Crystal record: Hf8Al4CN3 (P-3m1)

The starting structure is that of Ti8Al4CN3 (P-3m1), with Ti replaced by Hf.

How was it computed?
PBEsol: plane-wave DFT (Quantum ESPRESSO), gave the structure
SevenNet-l3i5: machine-learned potential, relaxed for itself

Computing times, on virtual CPUs of a shared server
Method | k-points | One run
PBEsol (Quantum ESPRESSO) | 11×11×1 | 1.7 min on 6 CPUs
SevenNet-l3i5 | n/a | 1.1 s on 1 CPU
One run is the wall time to compute the 16-atom cell from scratch, at fixed geometry with those k-points, plus any analysis of its bands, orbitals and charges, which differs between methods.

The density of states is a broadened average over interpolated bands, and can be 20% or more from the value at the Fermi level itself. The formation energy's elemental references include diamond-cubic C. The k-mesh alone can make changes of about 3% in the density of states, so its trend here is hardly resolved.

What does the calculation predict?
Method | Formation energy (eV/atom) | Volume per atom (Å³) | Bulk modulus (GPa) | Density of states within 0.4 eV of E_F (states/eV per atom)
PBEsol | −1.083 | 15.61 | n/a | 0.34
SevenNet-l3i5 | −1.020 | 16.30 | 144 | n/a

It has no band gap in PBEsol, and the states at the Fermi level are mainly Hf d.

What is known of its stability?
At 0 K, SevenNet-l3i5 finds no imaginary vibration in a supercell of 64 atoms.

Where are the atoms?
The crystal is trigonal, P-3m1 (No. 164), with a = 3.186 Å, c = 28.414 Å. Its sites are C 1b (0, 0, 1/2); N 1a (0, 0, 0), 2c (0, 0, 0.2488); Al 2d (1/3, 2/3, 0.3734), 2d (2/3, 1/3, 0.1242); Hf 2d (2/3, 1/3, 0.4555), 2d (1/3, 2/3, 0.0443), 2d (2/3, 1/3, 0.2927), 2d (1/3, 2/3, 0.2044).